Relaxed structures: Na14Mn2O9

In Na14Mn2O9, one O atom in 9 (site 3 of 3) was replaced by H, P or As. All runs used one cell of 25 atoms, in which the atoms and the lattice relaxed.

Na14Mn2O9 (P-3), spin-polarized, relaxed in PBEsol (GPAW):
{"group": "P-3", "cell": {"a": 6.644, "c": 9.289}, "sites": [["Mn", "2d", "1/3", "2/3", 0.264], ["Na", "2c", 0, 0, 0.2516], ["Na", "6g", 0.039, 0.678, 0.9086], ["Na", "6g", 0.0686, 0.3783, 0.592], ["O", "1a", 0, 0, 0], ["O", "2d", "1/3", "2/3", 0.0428], ["O", "6g", 0.0568, 0.3608, 0.3369]]}

H substituting for O (site 3 of 3) in Na14Mn2O9 (P-3), 1 in 9, spin-polarized, relaxed in PBEsol (GPAW):
{"group": "P-3", "cell": {"a": 6.733, "c": 9.439}, "sites": [["H", "1a", 0, 0, 0], ["Mn", "2d", "1/3", "2/3", 0.2713], ["Na", "2c", 0, 0, 0.2695], ["Na", "6g", 0.0429, 0.6556, 0.8969], ["Na", "6g", 0.0728, 0.3837, 0.5897], ["O", "2d", "1/3", "2/3", 0.0461], ["O", "6g", 0.0608, 0.36, 0.3375]]}

P substituting for O (site 3 of 3) in Na14Mn2O9 (P-3), 1 in 9, spin-polarized, relaxed in PBEsol (GPAW):
{"group": "P-3", "cell": {"a": 6.808, "c": 9.642}, "sites": [["Mn", "2d", "1/3", "2/3", 0.2752], ["Na", "2c", 0, 0, 0.276], ["Na", "6g", 0.0315, 0.6473, 0.8954], ["Na", "6g", 0.0715, 0.3811, 0.5913], ["O", "2d", "1/3", "2/3", 0.0761], ["O", "6g", 0.067, 0.3756, 0.3475], ["P", "1a", 0, 0, 0]]}

As substituting for O (site 3 of 3) in Na14Mn2O9 (P-3), 1 in 9, spin-polarized, relaxed in PBEsol (GPAW):
{"group": "P-3", "cell": {"a": 6.83, "c": 9.787}, "sites": [["As", "1a", 0, 0, 0], ["Mn", "2d", "1/3", "2/3", 0.2813], ["Na", "2c", 0, 0, 0.2794], ["Na", "6g", 0.0258, 0.6394, 0.8903], ["Na", "6g", 0.0722, 0.3815, 0.5901], ["O", "2d", "1/3", "2/3", 0.0866], ["O", "6g", 0.0672, 0.3754, 0.35]]}
